Relaxed structures: Ti3Ta2NbRu6

One point defect at a time was put into Ti3Ta2NbRu6: Nb-on-Ti antisite (site 1 of 2); Ta vacancy; Nb-on-Ta antisite. The perfect cell has 24 atoms. Its lattice was held, and the atoms relaxed.

Ti3Ta2NbRu6 (I4/mmm), relaxed in r2SCAN:
{"group": "I4/mmm", "cell": {"a": 4.398, "c": 18.717}, "sites": [["Nb", "2b", 0, 0, 0.5], ["Ru", "4d", 0, 0.5, 0.25], ["Ru", "8g", 0, 0.5, 0.0842], ["Ta", "4e", 0, 0, 0.1664], ["Ti", "2a", 0, 0, 0], ["Ti", "4e", 0, 0, 0.3337]]}

Ti3Ta2NbRu6 (I4/mmm), relaxed in PBEsol:
{"group": "I4/mmm", "cell": {"a": 4.374, "c": 18.603}, "sites": [["Nb", "2b", 0, 0, 0.5], ["Ru", "4d", 0, 0.5, 0.25], ["Ru", "8g", 0, 0.5, 0.084], ["Ta", "4e", 0, 0, 0.1664], ["Ti", "2a", 0, 0, 0], ["Ti", "4e", 0, 0, 0.3337]]}

A neutral Nb-on-Ti antisite (site 1 of 2) in Ti3Ta2NbRu6 (I4/mmm), 24-atom cell, relaxed in r2SCAN:
24
Lattice="-4.3984 4.3984 0 -4.3984 -4.3984 0 2.1992 2.1992 9.3587" pbc="T T T"
Ti 0 0 0.012
Nb -2.199 2.199 0.022
Ru -4.355 -2.196 1.551
Ru -6.594 0.044 1.551
Ru -2.202 -0.044 1.551
Ru -4.442 2.196 1.551
Ti -2.199 -2.199 3.121
Ta -4.398 0 3.114
Ta 0 0 3.109
Nb -2.199 2.199 3.095
Ru -4.372 -2.198 4.703
Ru -6.597 0.027 4.703
Ru -2.2 -0.027 4.703
Ru -4.425 2.198 4.703
Ti 0 0 6.23
Ta -2.199 2.199 6.231
Ta -2.199 -2.199 6.272
Ti -4.398 0 6.261
Ru -2.198 0.001 7.786
Ru -4.398 2.2 7.786
Ru -0.001 2.198 7.786
Ru -2.2 4.398 7.786
Nb 0 0 9.326
Ti -2.199 2.199 9.352

A neutral Nb-on-Ti antisite (site 1 of 2) in Ti3Ta2NbRu6 (I4/mmm), 24-atom cell, relaxed in PBEsol:
24
Lattice="-4.3742 4.3742 0 -4.3742 -4.3742 0 2.1871 2.1871 9.3015" pbc="T T T"
Ti 0 0 0.013
Nb -2.187 2.187 0.027
Ru -4.326 -2.183 1.537
Ru -6.557 0.048 1.537
Ru -2.191 -0.048 1.537
Ru -4.422 2.183 1.537
Ti -2.187 -2.187 3.103
Ta -4.374 0 3.095
Ta 0 0 3.09
Nb -2.187 2.187 3.076
Ru -4.345 -2.186 4.676
Ru -6.56 0.029 4.676
Ru -2.188 -0.029 4.676
Ru -4.403 2.186 4.676
Ta -2.187 -2.187 6.239
Ti -4.374 0 6.223
Ti 0 0 6.191
Ta -2.187 2.187 6.189
Ru -2.189 0.002 7.741
Ru -4.372 2.185 7.741
Ru -0.002 2.189 7.741
Ru -2.185 4.372 7.741
Nb 0 0 9.263
Ti -2.187 2.187 9.294

A neutral Ta vacancy in Ti3Ta2NbRu6 (I4/mmm), 24-atom cell, relaxed in r2SCAN:
23
Lattice="-4.3984 4.3984 0 -4.3984 -4.3984 0 2.1992 2.1992 9.3587" pbc="T T T"
Ru -4.406 -2.192 1.567
Ru -6.59 -0.008 1.567
Ru -2.206 0.008 1.567
Ru -4.391 2.192 1.567
Ta -4.398 0 3.138
Ta 0 0 3.138
Ti -2.199 -2.199 3.178
Ti -2.199 2.199 3.227
Ru -4.392 -2.2 4.68
Ru -6.599 0.006 4.68
Ru -2.198 -0.006 4.68
Ru -4.404 2.2 4.68
Ta -2.199 -2.199 6.246
Ti -4.398 0 6.238
Ti 0 0 6.239
Ru -2.199 -0.004 7.79
Ru -4.402 2.2 7.79
Ru 0.004 2.199 7.79
Ru -2.2 4.402 7.79
Ti -2.199 -2.199 9.304
Nb -4.398 0 9.334
Nb 0 0 9.335
Ti -2.199 2.199 9.252

A neutral Ta vacancy in Ti3Ta2NbRu6 (I4/mmm), 24-atom cell, relaxed in PBEsol:
23
Lattice="-4.3742 4.3742 0 -4.3742 -4.3742 0 2.1871 2.1871 9.3015" pbc="T T T"
Ru -4.382 -2.179 1.555
Ru -6.553 -0.008 1.555
Ru -2.195 0.008 1.555
Ru -4.366 2.179 1.555
Ta -4.374 0 3.122
Ta 0 0 3.119
Ti -2.187 -2.187 3.157
Ti -2.187 2.187 3.202
Ru -2.186 0.003 4.659
Ru -4.371 2.188 4.659
Ru -0.003 2.186 4.659
Ru -2.188 4.371 4.659
Ta -2.187 -2.187 6.208
Ti -4.374 0 6.201
Ti 0 0 6.202
Ru -2.186 0.006 7.737
Ru -4.369 2.188 7.737
Ru -0.006 2.186 7.737
Ru -2.188 4.369 7.737
Ti -2.187 -2.187 9.249
Ti -2.187 2.187 9.201
Nb -4.374 0 9.273
Nb 0 0 9.277

A neutral Nb-on-Ta antisite in Ti3Ta2NbRu6 (I4/mmm), 24-atom cell, relaxed in r2SCAN:
24
Lattice="-4.3984 4.3984 0 -4.3984 -4.3984 0 2.1992 2.1992 9.3587" pbc="T T T"
Ti 0 0 -0.001
Ru -4.398 -2.2 1.575
Ru -6.598 0 1.575
Ru -2.199 0 1.575
Ru -4.398 2.2 1.575
Ti -2.199 -2.199 3.113
Ta -4.398 0 3.116
Ta 0 0 3.119
Ti -2.199 2.199 3.121
Ru -4.391 -2.199 4.673
Ru -6.597 0.008 4.673
Ru -2.199 -0.008 4.673
Ru -4.406 2.199 4.673
Ta -2.199 -2.199 6.243
Ti -4.398 0 6.246
Ti 0 0 6.246
Nb -2.199 2.199 6.248
Ru -2.2 -0.009 7.791
Ru -4.408 2.199 7.791
Ru 0.009 2.2 7.791
Ru -2.199 4.408 7.791
Nb -4.398 0 9.356
Nb 0 0 9.353
Ti -2.199 2.199 9.352

A neutral Nb-on-Ta antisite in Ti3Ta2NbRu6 (I4/mmm), 24-atom cell, relaxed in PBEsol:
24
Lattice="-4.3742 4.3742 0 -4.3742 -4.3742 0 2.1871 2.1871 9.3015" pbc="T T T"
Ti 0 0 0
Ru -4.375 -2.187 1.562
Ru -6.561 0 1.562
Ru -2.187 0 1.562
Ru -4.374 2.187 1.562
Ti -2.187 -2.187 3.093
Ta -4.374 0 3.097
Ta 0 0 3.1
Ti -2.187 2.187 3.102
Ru -4.368 -2.187 4.645
Ru -6.561 0.007 4.645
Ru -2.187 -0.007 4.645
Ru -4.381 2.187 4.645
Ta -2.187 -2.187 6.204
Ti -4.374 0 6.208
Ti 0 0 6.208
Nb -2.187 2.187 6.209
Ru -2.187 -0.008 7.745
Ru -4.383 2.187 7.745
Ru 0.008 2.187 7.745
Ru -2.187 4.383 7.745
Nb -4.374 0 9.299
Nb 0 0 9.297
Ti -2.187 2.187 9.294
